Monoclinic Rb2TlInBr4 from first principles

The starting structure is a calculated one from the Alexandria database (agm004775831).

Method
We optimised the atoms and lattice with plane-wave r2SCAN in our DFT code, keeping the symmetry. We then ran the hybrid HSE06 (our DFT code) on the result. For comparison we relaxed it with PBEsol (our DFT code).

Computing times, on virtual CPUs of a shared Intel Xeon server
Method | k-points | One run
r2SCAN (our DFT code) | 3×5×3 | 81 s on 1 CPU
PBEsol (our DFT code) | 3×5×3 | 30 s on 1 CPU
r2SCAN+rVV10+SOC (our DFT code) | 3×5×3 | 74 s on 2 CPUs
rMS-RPBEl (VASP) | 3×5×3 | not given
HSE06 (our DFT code) | 2×3×2 | 67 s on 1 CPU
RS-DDH (our DFT code) | 2×3×2 | 80 s on 1 CPU
One run is the wall time to compute the 8-atom cell from scratch, at fixed geometry with those k-points, plus any analysis of its bands, orbitals and charges, which differs between methods. One run of RS-DDH (our DFT code) leaves out the run for its permittivity.

Spin-orbit coupling is left out of the properties listed below, though the crystal holds Tl. The formation energy's elemental references include the Br2 molecule.

Structure
The crystal is monoclinic, P2/m (No. 10), with a = 8.310 Å, b = 4.814 Å, c = 8.335 Å, β = 109.5°. Its sites are Br 2m (0.742, 0, 0.248), 2n (0.258, 1/2, 0.253); Rb 1a (0, 0, 0), 1f (0, 1/2, 1/2); In 1g (1/2, 0, 1/2); Tl 1e (1/2, 1/2, 0).

Stability
At 0 K, r2SCAN finds a vibration that is very soft or unstable.

Properties
Band gap (eV): r2SCAN gives 3.05, HSE06 gives 3.50, PBEsol gives 2.49
Formation energy (eV/atom): r2SCAN gives −1.501, PBEsol gives −1.314
Volume per atom (Å³): r2SCAN gives 39.28, PBEsol gives 37.50
Bulk modulus (GPa): PBEsol gives 17
Harmonic-mean electron mass (m_e): r2SCAN gives 0.453, PBEsol gives 0.417
Long-wavelength refractive index: r2SCAN gives 1.82, PBEsol gives 1.91

In r2SCAN the gap is indirect; the valence edge is mainly Br p and In s; the conduction edge is mainly In p and Tl p. rMS-RPBEl in the program VASP disagrees on the volume per atom, giving 43.91 Å³. The hybrid RS-DDH in our DFT code disagrees on the band gap, giving 4.48 eV.